Crystal record: CuAsTe2 (R-3m)

CuAsTe2 was derived from CuBiSe2 (C2/m; itself made from MnS by substitution) by replacing Se by Te, then replacing Bi by As.

Method
Structure relaxed by r2SCAN in the program VASP. Relaxed separately: PBEsol (VASP) and the machine-learned potential SevenNet-0.

Computing times, on virtual CPUs of a shared Intel Xeon server
Method | k-points | One run
r2SCAN (VASP) | 10×10×10 | not given
r2SCAN (GPAW) | 10×10×10 | 4.7 min on 6 CPUs
PBEsol (VASP) | 10×10×10 | not given
MS2 (VASP) | 10×10×10 | not given
HSE06 (VASP) | 6×6×6 | not given
SevenNet-0 | n/a | under 1 s on 1 CPU
One run is the wall time to compute the 4-atom cell from scratch, at fixed geometry with those k-points, plus any analysis of its bands, orbitals and charges, which differs between methods.

A machine-learned potential finds that this structure, once disturbed, distorts and gains at least 39 meV per atom. The Fermi velocity is from interpolated bands, which at times puts it 10 to 20% too low. The density of states is a broadened average over interpolated bands, and can be 20% or more from the value at the Fermi level itself.

Structure
The crystal is trigonal (R-3m). Its primitive cell in extended XYZ format, in Å:
4
Lattice="3.4888 -2.0143 0.0065 3.4888 2.0143 0.0065 -2.3382 0 6.5575" pbc="T T T"
Cu 2.32 0 3.285
Te 4.648 0 1.766
Te -0.009 0 4.805
As 0 0 0

Properties
Property | r2SCAN | PBEsol | SevenNet-0
Formation energy (eV/atom) | 0.055 | 0.021 | 0.005
Volume per atom (Å³) | 23.06 | 22.25 | 23.44
Bulk modulus (GPa) | n/a | n/a | 66
Density of states at E_F (states/eV per atom) | 0.34 | 0.38 | n/a
Highest phonon at Γ (cm⁻¹) | n/a | n/a | 148
Mean Fermi velocity (10⁵ m/s) | 8.2 | 8.5 | n/a

It has no band gap in r2SCAN, and the states at the Fermi level are mainly Te p and Cu d.

Stability
At 0 K, local-orbital PBEsol in the program CP2K finds it unstable, with imaginary vibration at the zone centre (down to 53i cm⁻¹). In r2SCAN it is unstable against its elements.